Trigonal VPt4S6Se4 from first principles

VPt4S6Se4 was built from TaSn4S6Se4 (P3m1; itself made from SnS2 by substitution) by replacing Sn by Pt, then replacing Ta by V.

We optimised the atoms and lattice with plane-wave r2SCAN+rVV10 in VASP, keeping the symmetry. For comparison we relaxed it with rev-vdW-DF2 (VASP).

Computing times, on virtual CPUs of a shared Intel Xeon server
Method | k-points | One run
r2SCAN+rVV10 (VASP) | 11×11×1 | 10 min on 16 CPUs
rev-vdW-DF2 (VASP) | 11×11×1 | 5.2 min on 16 CPUs
OFR2 (VASP) | 11×11×1 | 4.2 min on 6 CPUs
One run is the wall time to compute the 15-atom cell from scratch, at fixed geometry with those k-points, plus any analysis of its bands, orbitals and charges, which differs between methods.

r2SCAN+rVV10 tends to overstate a metal's moments. The formation energy's elemental references include the S8 molecule. The density of states is a broadened average over interpolated bands, and can be 20% or more from the value at the Fermi level itself. The spins were started parallel, and another order may lie lower.

data_VPt4S6Se4
_symmetry_space_group_name_H-M 'P3m1'
_symmetry_Int_Tables_number 156
_cell_length_a 3.585
_cell_length_b 3.585
_cell_length_c 26.456
_cell_angle_alpha 90
_cell_angle_beta 90
_cell_angle_gamma 120
loop_
_atom_site_label
_atom_site_fract_x
_atom_site_fract_y
_atom_site_fract_z
S1 0.3333 0.6667 0.0518
S2 0.6667 0.3333 0.1487
S3 0.3333 0.6667 0.2402
S4 0.6667 0.3333 0.5529
S5 0.6667 0.3333 0.7559
S6 0.3333 0.6667 0.8475
Se1 0.6667 0.3333 0.3452
Se2 0.3333 0.6667 0.4496
Se3 0.3333 0.6667 0.6561
Se4 0.6667 0.3333 0.9538
Pt1 0 0 0.0054
Pt2 0 0 0.1944
Pt3 0 0 0.3974
Pt4 0 0 0.8017
V1 0 0 0.5993

Formation energy (eV/atom): r2SCAN+rVV10 gives −0.561, rev-vdW-DF2 gives −0.493
Spin moment per atom (μB): r2SCAN+rVV10 gives 0.08, rev-vdW-DF2 gives 0.08
Volume per atom (Å³): r2SCAN+rVV10 gives 19.63, rev-vdW-DF2 gives 19.15
Density of states within 0.4 eV of E_F (states/eV per atom): r2SCAN+rVV10 gives 0.25, rev-vdW-DF2 gives 0.30

It has no band gap in r2SCAN+rVV10. The hybrid HSE06 in the program VASP has no result, as it failed a test of convergence.